Relaxed structures: YCl3

In YCl3, a fraction x of the Y atoms was replaced by Lu. Every composition used one cell of 8 atoms with 2 of these sites, and the atoms and the lattice relaxed.

YCl3 (C2/m), relaxed in PBE+D3(BJ):
{"group": "C2/m", "cell": {"a": 6.861, "b": 11.831, "c": 6.379, "beta": 110.9}, "sites": [["Cl", "4i", 0.2188, 0, 0.2516], ["Cl", "8j", 0.2408, 0.1783, 0.7565], ["Y", "4g", 0, 0.1664, 0]]}

LuCl3 (C2/m), relaxed in PBE+D3(BJ):
{"group": "C2/m", "cell": {"a": 6.678, "b": 11.53, "c": 6.375, "beta": 110.3}, "sites": [["Cl", "4i", 0.2204, 0, 0.2479], ["Cl", "8j", 0.2421, 0.1778, 0.7583], ["Lu", "4g", 0, 0.1664, 0]]}
